Relaxed structures: SnSSe

Biaxial strain was applied to SnSSe in the (0001) plane. Positive strain is tensile. Indices refer to the conventional cell of the ordered crystal (P63mc). The atoms and the rest of the lattice relaxed, so that the only stress is the imposed one.

SnSSe (P63mc), relaxed in PBE+D3(BJ) (VASP):
{"group": "P6_3mc", "cell": {"a": 3.754, "c": 11.781}, "sites": [["S", "2b", "1/3", "2/3", 0.2534], ["Se", "2a", 0, 0, 0.4923], ["Sn", "2b", "1/3", "2/3", 0.6293]]}

SnSSe (P63mc), -0.8% biaxial strain in the (0001) plane, relaxed in PBE+D3(BJ) (VASP):
{"group": "P6_3mc", "cell": {"a": 3.724, "c": 11.866}, "sites": [["S", "2b", "1/3", "2/3", 0.2533], ["Se", "2a", 0, 0, 0.4924], ["Sn", "2b", "1/3", "2/3", 0.6293]]}

SnSSe (P63mc), +0.8% biaxial strain in the (0001) plane, relaxed in PBE+D3(BJ) (VASP):
{"group": "P6_3mc", "cell": {"a": 3.784, "c": 11.693}, "sites": [["S", "2b", "1/3", "2/3", 0.2535], ["Se", "2a", 0, 0, 0.4922], ["Sn", "2b", "1/3", "2/3", 0.6293]]}

SnSSe (P63mc), +1.6% biaxial strain in the (0001) plane, relaxed in PBE+D3(BJ) (VASP):
{"group": "P6_3mc", "cell": {"a": 3.814, "c": 11.597}, "sites": [["S", "2b", "1/3", "2/3", 0.2537], ["Se", "2a", 0, 0, 0.492], ["Sn", "2b", "1/3", "2/3", 0.6294]]}

SnSSe (P63mc), +1.6% biaxial strain in the (0001) plane, other dimensions held, relaxed in PBE+D3(BJ) (VASP):
{"group": "P6_3mc", "cell": {"a": 3.814, "c": 11.781}, "sites": [["S", "2b", "1/3", "2/3", 0.2519], ["Se", "2a", 0, 0, 0.4939], ["Sn", "2b", "1/3", "2/3", 0.6293]]}
